Relaxed structures: ZrNb5N6

In ZrNb5N6, one N atom in 24 (site 1 of 3) was replaced by C or O. All runs used one cell of 48 atoms, in which the atoms and the lattice relaxed.

C substituting for N (site 1 of 3) in ZrNb5N6 (P-6m2), 1 in 24, relaxed in r2SCAN:
{"group": "P3m1", "cell": {"a": 6.009, "c": 16.705}, "sites": [["C", "1a", 0, 0, 0.088], ["N", "1a", 0, 0, 0.2517], ["N", "1a", 0, 0, 0.4169], ["N", "1a", 0, 0, 0.583], ["N", "1a", 0, 0, 0.7488], ["N", "1a", 0, 0, 0.9117], ["N", "3d", 0, 0.5, 0.583], ["N", "3d", 0.0001, 0.5, 0.7488], ["N", "3d", 0.0004, 0.5002, 0.0876], ["N", "3d", 0.002, 0.501, 0.2515], ["N", "3d", 0.5001, 0.0002, 0.4168], ["N", "3d", 0.5005, 0.001, 0.9122], ["Nb", "1b", "1/3", "2/3", 0.1674], ["Nb", "1b", "1/3", "2/3", 0.4999], ["Nb", "1b", "1/3", "2/3", 0.833], ["Nb", "1c", "2/3", "1/3", 0.3335], ["Nb", "1c", "2/3", "1/3", 0.666], ["Nb", "3d", 0.1666, 0.3333, 0.6661], ["Nb", "3d", 0.1668, 0.3336, 0.3338], ["Nb", "3d", 0.333, 0.1665, 0.1666], ["Nb", "3d", 0.3334, 0.1667, 0.4999], ["Nb", "3d", 0.3336, 0.1668, 0.8326], ["Zr", "1c", "2/3", "1/3", 0.0003], ["Zr", "3d", 0.1664, 0.3329, 0.0009]]}

C substituting for N (site 1 of 3) in ZrNb5N6 (P-6m2), 1 in 24, relaxed in PBEsol:
{"group": "P3m1", "cell": {"a": 5.98, "c": 16.512}, "sites": [["C", "1a", 0, 0, 0.0881], ["N", "1a", 0, 0, 0.2521], ["N", "1a", 0, 0, 0.417], ["N", "1a", 0, 0, 0.5829], ["N", "1a", 0, 0, 0.7484], ["N", "1a", 0, 0, 0.9115], ["N", "3d", 0, 0.5, 0.5829], ["N", "3d", 0.0001, 0.5, 0.7485], ["N", "3d", 0.0003, 0.5002, 0.0879], ["N", "3d", 0.002, 0.501, 0.2519], ["N", "3d", 0.5001, 0.0002, 0.417], ["N", "3d", 0.5006, 0.0011, 0.9119], ["Nb", "1b", "1/3", "2/3", 0.1677], ["Nb", "1b", "1/3", "2/3", 0.5], ["Nb", "1b", "1/3", "2/3", 0.8326], ["Nb", "1c", "2/3", "1/3", 0.3338], ["Nb", "1c", "2/3", "1/3", 0.6657], ["Nb", "3d", 0.1666, 0.3333, 0.6658], ["Nb", "3d", 0.1667, 0.3335, 0.3341], ["Nb", "3d", 0.3333, 0.1667, 0.167], ["Nb", "3d", 0.3333, 0.1667, 0.4999], ["Nb", "3d", 0.3335, 0.1668, 0.8322], ["Zr", "1c", "2/3", "1/3", 0.0003], ["Zr", "3d", 0.1666, 0.3331, 0.0007]]}

O substituting for N (site 1 of 3) in ZrNb5N6 (P-6m2), 1 in 24, relaxed in r2SCAN:
{"group": "P3m1", "cell": {"a": 5.991, "c": 16.782}, "sites": [["N", "1a", 0, 0, 0.251], ["N", "1a", 0, 0, 0.4173], ["N", "1a", 0, 0, 0.5831], ["N", "1a", 0, 0, 0.7485], ["N", "1a", 0, 0, 0.9115], ["N", "3d", 0, 0.5, 0.5831], ["N", "3d", 0.0002, 0.5001, 0.4174], ["N", "3d", 0.5001, 0.0002, 0.7484], ["N", "3d", 0.5001, 0.0002, 0.9113], ["N", "3d", 0.5003, 0.0006, 0.0884], ["N", "3d", 0.5004, 0.0008, 0.2516], ["Nb", "1b", "1/3", "2/3", 0.1676], ["Nb", "1b", "1/3", "2/3", 0.5003], ["Nb", "1b", "1/3", "2/3", 0.8316], ["Nb", "1c", "2/3", "1/3", 0.3349], ["Nb", "1c", "2/3", "1/3", 0.6659], ["Nb", "3d", 0.1665, 0.333, 0.3346], ["Nb", "3d", 0.1667, 0.3333, 0.6659], ["Nb", "3d", 0.333, 0.1665, 0.8319], ["Nb", "3d", 0.3333, 0.1667, 0.5003], ["Nb", "3d", 0.3378, 0.1689, 0.1693], ["O", "1a", 0, 0, 0.0876], ["Zr", "1c", "2/3", "1/3", 0.9998], ["Zr", "3d", 0.1684, 0.3368, 0.9982]]}

O substituting for N (site 1 of 3) in ZrNb5N6 (P-6m2), 1 in 24, relaxed in PBEsol:
{"group": "P3m1", "cell": {"a": 5.965, "c": 16.569}, "sites": [["N", "1a", 0, 0, 0.2511], ["N", "1a", 0, 0, 0.4173], ["N", "1a", 0, 0, 0.5829], ["N", "1a", 0, 0, 0.7483], ["N", "1a", 0, 0, 0.9117], ["N", "3d", 0.0002, 0.5001, 0.4174], ["N", "3d", 0.5, 0, 0.583], ["N", "3d", 0.5001, 0.0001, 0.9114], ["N", "3d", 0.5001, 0.0002, 0.7483], ["N", "3d", 0.5002, 0.0004, 0.0883], ["N", "3d", 0.5003, 0.0007, 0.2519], ["Nb", "1b", "1/3", "2/3", 0.1678], ["Nb", "1b", "1/3", "2/3", 0.5003], ["Nb", "1b", "1/3", "2/3", 0.8315], ["Nb", "1c", "2/3", "1/3", 0.3349], ["Nb", "1c", "2/3", "1/3", 0.6657], ["Nb", "3d", 0.1665, 0.333, 0.3346], ["Nb", "3d", 0.1667, 0.3333, 0.6657], ["Nb", "3d", 0.333, 0.1665, 0.8318], ["Nb", "3d", 0.3333, 0.1666, 0.5002], ["Nb", "3d", 0.3376, 0.1688, 0.1694], ["O", "1a", 0, 0, 0.0877], ["Zr", "1c", "2/3", "1/3", 0.9998], ["Zr", "3d", 0.1683, 0.3365, 0.9983]]}
